Relaxed structures: ZnMnTe2

In ZnMnTe2, every Mn atom was replaced by Cr, Fe, Co or Cu. Each began in the structure of ZnMnTe2, and the atoms and the lattice relaxed within its symmetry.

ZnMnTe2 (Pmmm), spin-polarized, relaxed in PBEsol (VASP):
{"group": "Pmmm", "cell": {"a": 3.975, "b": 3.995, "c": 5.688}, "sites": [["Mn", "1h", 0.5, 0.5, 0.5], ["Te", "1c", 0, 0, 0.5], ["Te", "1f", 0.5, 0.5, 0], ["Zn", "1a", 0, 0, 0]]}

ZnCoTe2 (Pmmm), held on the lattice of ZnMnTe2, spin-polarized, relaxed in PBEsol (VASP):
{"group": "Pmmm", "cell": {"a": 3.974, "b": 3.996, "c": 5.688}, "sites": [["Co", "1h", 0.5, 0.5, 0.5], ["Te", "1c", 0, 0, 0.5], ["Te", "1f", 0.5, 0.5, 0], ["Zn", "1a", 0, 0, 0]]}
